Crystal record: Hg2Be3Se3Te2 (Cm)

Hg2Be3Se3Te2 was modelled from Hg2Zn3Se3Te2 (Cm; itself made from ZnSe by substitution) by replacing Zn by Be.

How was it computed?
Structure relaxed by HSE06 in the program VASP. Relaxed separately: r2SCAN (VASP), the machine-learned potential MACE-MPA-0 and PBEsol (VASP).

Computing times, on virtual CPUs of a shared Intel Xeon server
Method | k-points | One run
HSE06 (VASP) | 3×3×3 | 4.1 min on 6 CPUs
PBEsol (VASP) | 6×6×6 | 4.1 min on 1 CPU
r2SCAN (VASP) | 6×6×6 | 3.3 min on 6 CPUs
MACE-MPA-0 | n/a | under 1 s on 1 CPU
One run is the wall time to compute the 10-atom cell from scratch, at fixed geometry with those k-points, plus any analysis of its bands, orbitals and charges, which differs between methods. Semilocal runs correct the energies, forces and stresses of HSE06 (VASP) for a coarse k-mesh, and a single run's time leaves them out.

Spin-orbit coupling is left out of the properties listed below, though the crystal holds Hg and Te. The HSE06 k-mesh is coarse, which can put its gap about 0.1 eV off.

What does the calculation predict?
Property | HSE06 | r2SCAN | MACE-MPA-0 | PBEsol
Band gap (eV) | 1.30 | 0.82 | n/a | 0.47
Formation energy (eV/atom) | −0.482 | −0.451 | −0.380 | −0.360
Volume per atom (Å³) | 23.49 | 23.72 | 24.06 | 23.16
Bulk modulus (GPa) | n/a | n/a | 57 | n/a
Harmonic-mean electron mass (m_e) | n/a | 0.150 | n/a | 0.114
Harmonic-mean hole mass (m_e) | n/a | 0.40 | n/a | 0.36

In HSE06 the gap is indirect.

What is known of its stability?
At 0 K, MACE-MPA-0 finds no imaginary vibration in a supercell of 80 atoms.

Where are the atoms?
The crystal is monoclinic (Cm). Its primitive cell in fractional coordinates:
a, b, c = 3.996, 6.987, 9.213 Å; α, β, γ = 74.61°, 102.53°, 106.62°
Be 0.991 0.9824 0.9996
Be 0.2214 0.6153 0.8276
Be 0.7955 0.4175 0.1735
Se 0.8086 0.6627 0.9545
Se 0.2031 0.8106 0.5957
Se 0.3674 0.4361 0.2988
Te 0.0249 0.2692 0.7806
Te 0.5969 0.0611 0.1327
Hg 0.396 0.2132 0.5788
Hg 0.5951 0.7819 0.4083